Relaxed structures: Mg4Ag3Ga

In Mg4Ag3Ga, one Ag atom in 12 (site 2 of 2) was replaced by Zn or Cd. All runs used one cell of 32 atoms, in which the atoms and the lattice relaxed.

Mg4Ag3Ga (P4/mmm), relaxed in r2SCAN (our DFT code) (doubtful: the k-mesh, or the interpolation on it, may be too coarse):
{"group": "P4/mmm", "cell": {"a": 3.242, "c": 13.855}, "sites": [["Ag", "1c", 0.5, 0.5, 0], ["Ag", "2h", 0.5, 0.5, 0.2448], ["Ga", "1d", 0.5, 0.5, 0.5], ["Mg", "2g", 0, 0, 0.1222], ["Mg", "2g", 0, 0, 0.3685]]}

Mg4Ag3Ga (P4/mmm), relaxed in PBEsol (our DFT code) (doubtful: the k-mesh, or the interpolation on it, may be too coarse):
{"group": "P4/mmm", "cell": {"a": 3.227, "c": 13.793}, "sites": [["Ag", "1c", 0.5, 0.5, 0], ["Ag", "2h", 0.5, 0.5, 0.2443], ["Ga", "1d", 0.5, 0.5, 0.5], ["Mg", "2g", 0, 0, 0.122], ["Mg", "2g", 0, 0, 0.3675]]}

Mg4Ag3Ga (P4/mmm), relaxed in SOGGA11 (VASP) (doubtful: the k-mesh, or the interpolation on it, may be too coarse):
{"group": "P4/mmm", "cell": {"a": 3.321, "c": 14.247}, "sites": [["Ag", "1c", 0.5, 0.5, 0], ["Ag", "2h", 0.5, 0.5, 0.2444], ["Ga", "1d", 0.5, 0.5, 0.5], ["Mg", "2g", 0, 0, 0.1221], ["Mg", "2g", 0, 0, 0.3681]]}

Mg4Ag3Ga (P4/mmm), relaxed in HSE06 (our DFT code) (doubtful: the k-mesh, or the interpolation on it, may be too coarse):
{"group": "P4/mmm", "cell": {"a": 3.266, "c": 13.973}, "sites": [["Ag", "1c", 0.5, 0.5, 0], ["Ag", "2h", 0.5, 0.5, 0.2446], ["Ga", "1d", 0.5, 0.5, 0.5], ["Mg", "2g", 0, 0, 0.122], ["Mg", "2g", 0, 0, 0.3681]]}

Zn substituting for Ag (site 2 of 2) in Mg4Ag3Ga (P4/mmm), 1 in 12, relaxed in r2SCAN (our DFT code) (doubtful: the k-mesh, or the interpolation on it, may be too coarse):
{"group": "I4mm", "cell": {"a": 6.623, "c": 26.424}, "sites": [["Ag", "2a", 0, 0, 0.1264], ["Ag", "2a", 0, 0, 0.2509], ["Ag", "2a", 0, 0, 0.6242], ["Ag", "2a", 0, 0, 0.7496], ["Ag", "2a", 0, 0, 0.8759], ["Ag", "4b", 0, 0.5, 0.1256], ["Ag", "4b", 0, 0.5, 0.2503], ["Ag", "4b", 0, 0.5, 0.3747], ["Ga", "2a", 0, 0, 0.5006], ["Ga", "2a", 0, 0, 0.999], ["Ga", "4b", 0, 0.5, 0.4997], ["Mg", "8c", 0.2477, 0.2477, 0.4361], ["Mg", "8c", 0.2478, 0.2478, 0.0636], ["Mg", "8c", 0.2487, 0.2487, 0.8126], ["Mg", "8c", 0.2498, 0.2498, 0.6877], ["Zn", "2a", 0, 0, 0.3727]]}

Zn substituting for Ag (site 2 of 2) in Mg4Ag3Ga (P4/mmm), 1 in 12, relaxed in PBEsol (our DFT code) (doubtful: the k-mesh, or the interpolation on it, may be too coarse):
{"group": "I4mm", "cell": {"a": 6.563, "c": 26.586}, "sites": [["Ag", "2a", 0, 0, 0.1273], ["Ag", "2a", 0, 0, 0.2508], ["Ag", "2a", 0, 0, 0.6256], ["Ag", "2a", 0, 0, 0.7495], ["Ag", "2a", 0, 0, 0.8747], ["Ag", "4b", 0, 0.5, 0.1268], ["Ag", "4b", 0, 0.5, 0.2503], ["Ag", "4b", 0, 0.5, 0.3734], ["Ga", "2a", 0, 0, 0.5005], ["Ga", "2a", 0, 0, 0.9994], ["Ga", "4b", 0, 0.5, 0.4998], ["Mg", "8c", 0.2481, 0.2481, 0.4346], ["Mg", "8c", 0.2482, 0.2482, 0.0653], ["Mg", "8c", 0.2486, 0.2486, 0.8118], ["Mg", "8c", 0.25, 0.25, 0.1883], ["Zn", "2a", 0, 0, 0.3717]]}

Zn substituting for Ag (site 2 of 2) in Mg4Ag3Ga (P4/mmm), 1 in 12, relaxed in SOGGA11 (VASP) (doubtful: the k-mesh, or the interpolation on it, may be too coarse):
{"group": "I4mm", "cell": {"a": 6.797, "c": 27.112}, "sites": [["Ag", "2a", 0, 0, 0.1264], ["Ag", "2a", 0, 0, 0.2509], ["Ag", "2a", 0, 0, 0.625], ["Ag", "2a", 0, 0, 0.7492], ["Ag", "2a", 0, 0, 0.875], ["Ag", "4b", 0, 0.5, 0.1261], ["Ag", "4b", 0, 0.5, 0.2503], ["Ag", "4b", 0, 0.5, 0.3742], ["Ga", "2a", 0, 0, 0.5], ["Ga", "2a", 0, 0, 0.9999], ["Ga", "4b", 0, 0.5, 0.4997], ["Mg", "8c", 0.2483, 0.2483, 0.8122], ["Mg", "8c", 0.2487, 0.2487, 0.064], ["Mg", "8c", 0.2493, 0.2493, 0.4359], ["Mg", "8c", 0.2497, 0.2497, 0.1878], ["Zn", "2a", 0, 0, 0.3728]]}

Zn substituting for Ag (site 2 of 2) in Mg4Ag3Ga (P4/mmm), 1 in 12, relaxed in HSE06 (our DFT code) (doubtful: the k-mesh, or the interpolation on it, may be too coarse):
{"group": "I4mm", "cell": {"a": 6.681, "c": 26.599}, "sites": [["Ag", "2a", 0, 0, 0.1264], ["Ag", "2a", 0, 0, 0.2511], ["Ag", "2a", 0, 0, 0.6245], ["Ag", "2a", 0, 0, 0.7492], ["Ag", "2a", 0, 0, 0.8757], ["Ag", "4b", 0, 0.5, 0.1258], ["Ag", "4b", 0, 0.5, 0.2504], ["Ag", "4b", 0, 0.5, 0.3745], ["Ga", "2a", 0, 0, 0.5003], ["Ga", "2a", 0, 0, 0.9995], ["Ga", "4b", 0, 0.5, 0.4998], ["Mg", "8c", 0.248, 0.248, 0.8123], ["Mg", "8c", 0.2481, 0.2481, 0.0641], ["Mg", "8c", 0.2483, 0.2483, 0.4358], ["Mg", "8c", 0.2498, 0.2498, 0.1878], ["Zn", "2a", 0, 0, 0.3725]]}

Cd substituting for Ag (site 2 of 2) in Mg4Ag3Ga (P4/mmm), 1 in 12, relaxed in r2SCAN (our DFT code) (doubtful: the k-mesh, or the interpolation on it, may be too coarse):
{"group": "I4mm", "cell": {"a": 6.46, "c": 28.173}, "sites": [["Ag", "2a", 0, 0, 0.1267], ["Ag", "2a", 0, 0, 0.2508], ["Ag", "2a", 0, 0, 0.6281], ["Ag", "2a", 0, 0, 0.7472], ["Ag", "2a", 0, 0, 0.8728], ["Ag", "4b", 0, 0.5, 0.1277], ["Ag", "4b", 0, 0.5, 0.2491], ["Ag", "4b", 0, 0.5, 0.3723], ["Cd", "2a", 0, 0, 0.3717], ["Ga", "2a", 0, 0, 0.0022], ["Ga", "2a", 0, 0, 0.5002], ["Ga", "4b", 0, 0.5, 0.001], ["Mg", "8c", 0.2447, 0.2447, 0.8095], ["Mg", "8c", 0.2458, 0.2458, 0.9361], ["Mg", "8c", 0.2483, 0.2483, 0.1883], ["Mg", "8c", 0.2491, 0.2491, 0.5661]]}

Cd substituting for Ag (site 2 of 2) in Mg4Ag3Ga (P4/mmm), 1 in 12, relaxed in PBEsol (our DFT code) (doubtful: the k-mesh, or the interpolation on it, may be too coarse):
{"group": "I4mm", "cell": {"a": 6.427, "c": 28.065}, "sites": [["Ag", "2a", 0, 0, 0.1269], ["Ag", "2a", 0, 0, 0.2509], ["Ag", "2a", 0, 0, 0.6286], ["Ag", "2a", 0, 0, 0.747], ["Ag", "2a", 0, 0, 0.8727], ["Ag", "4b", 0, 0.5, 0.1279], ["Ag", "4b", 0, 0.5, 0.249], ["Ag", "4b", 0, 0.5, 0.3722], ["Cd", "2a", 0, 0, 0.3715], ["Ga", "2a", 0, 0, 0.0022], ["Ga", "2a", 0, 0, 0.5001], ["Ga", "4b", 0, 0.5, 0.001], ["Mg", "8c", 0.2445, 0.2445, 0.8094], ["Mg", "8c", 0.2458, 0.2458, 0.9355], ["Mg", "8c", 0.248, 0.248, 0.1885], ["Mg", "8c", 0.2488, 0.2488, 0.5667]]}

Cd substituting for Ag (site 2 of 2) in Mg4Ag3Ga (P4/mmm), 1 in 12, relaxed in SOGGA11 (VASP) (doubtful: the k-mesh, or the interpolation on it, may be too coarse):
{"group": "I4mm", "cell": {"a": 6.623, "c": 28.946}, "sites": [["Ag", "2a", 0, 0, 0.1268], ["Ag", "2a", 0, 0, 0.2509], ["Ag", "2a", 0, 0, 0.6285], ["Ag", "2a", 0, 0, 0.7469], ["Ag", "2a", 0, 0, 0.8728], ["Ag", "4b", 0, 0.5, 0.1279], ["Ag", "4b", 0, 0.5, 0.249], ["Ag", "4b", 0, 0.5, 0.3722], ["Cd", "2a", 0, 0, 0.3716], ["Ga", "2a", 0, 0, 0.0025], ["Ga", "2a", 0, 0, 0.5001], ["Ga", "4b", 0, 0.5, 0.0008], ["Mg", "8c", 0.2441, 0.2441, 0.8092], ["Mg", "8c", 0.2451, 0.2451, 0.936], ["Mg", "8c", 0.248, 0.248, 0.1884], ["Mg", "8c", 0.2488, 0.2488, 0.5665]]}

Cd substituting for Ag (site 2 of 2) in Mg4Ag3Ga (P4/mmm), 1 in 12, relaxed in HSE06 (our DFT code) (doubtful: the k-mesh, or the interpolation on it, may be too coarse):
{"group": "I4mm", "cell": {"a": 6.514, "c": 28.362}, "sites": [["Ag", "2a", 0, 0, 0.1268], ["Ag", "2a", 0, 0, 0.2509], ["Ag", "2a", 0, 0, 0.6283], ["Ag", "2a", 0, 0, 0.7471], ["Ag", "2a", 0, 0, 0.8727], ["Ag", "4b", 0, 0.5, 0.1279], ["Ag", "4b", 0, 0.5, 0.249], ["Ag", "4b", 0, 0.5, 0.3722], ["Cd", "2a", 0, 0, 0.3715], ["Ga", "2a", 0, 0, 0.0022], ["Ga", "2a", 0, 0, 0.5001], ["Ga", "4b", 0, 0.5, 0.001], ["Mg", "8c", 0.2444, 0.2444, 0.8093], ["Mg", "8c", 0.2456, 0.2456, 0.9358], ["Mg", "8c", 0.2482, 0.2482, 0.1885], ["Mg", "8c", 0.249, 0.249, 0.5664]]}
